RbAg4In6 (P-6m2)

RbAg4In6 was derived from RbAu4In6 (P-6m2) by replacing Au by Ag.

Method
r2SCAN: meta-GGA DFT (VASP), gave the structure
PBEsol: plane-wave DFT (VASP), relaxed for itself
SevenNet-l3i5: machine-learned potential, relaxed for itself

Computing times, on virtual CPUs of a shared Intel Xeon server
Method | k-points | One run
r2SCAN (VASP) | 4×4×7 | not given
r2SCAN (GPAW) | 4×4×7 | 2.4 min on 8 CPUs
PBEsol (VASP) | 4×4×7 | not given
SCAN (VASP) | 4×4×7 | not given
SevenNet-l3i5 | n/a | under 1 s on 1 CPU
One run is the wall time to compute the 11-atom cell from scratch, at fixed geometry with those k-points, plus any analysis of its bands, orbitals and charges, which differs between methods.

The density of states is a broadened average over interpolated bands, and can be 20% or more from the value at the Fermi level itself.

Structure
data_RbAg4In6
_symmetry_space_group_name_H-M 'P-6m2'
_symmetry_Int_Tables_number 187
_cell_length_a 8.209
_cell_length_b 8.209
_cell_length_c 4.579
_cell_angle_alpha 90
_cell_angle_beta 90
_cell_angle_gamma 120
loop_
_atom_site_label
_atom_site_fract_x
_atom_site_fract_y
_atom_site_fract_z
Rb1 0.6667 0.3333 0
In1 0.2025 0.405 0
In2 0.2649 0.1324 0.5
Ag1 0.087 0.5435 0.5
Ag2 0 0 0

Properties
Method | Formation energy (eV/atom) | Volume per atom (Å³) | Bulk modulus (GPa) | Density of states within 0.4 eV of E_F (states/eV per atom)
r2SCAN | −0.114 | 24.29 | n/a | 0.31
PBEsol | −0.093 | 23.50 | n/a | 0.32
SevenNet-l3i5 | −0.091 | 25.42 | 38 | n/a

It has no band gap in r2SCAN.

Stability
At 0 K, SevenNet-l3i5 finds no imaginary vibration in a supercell of 22 atoms.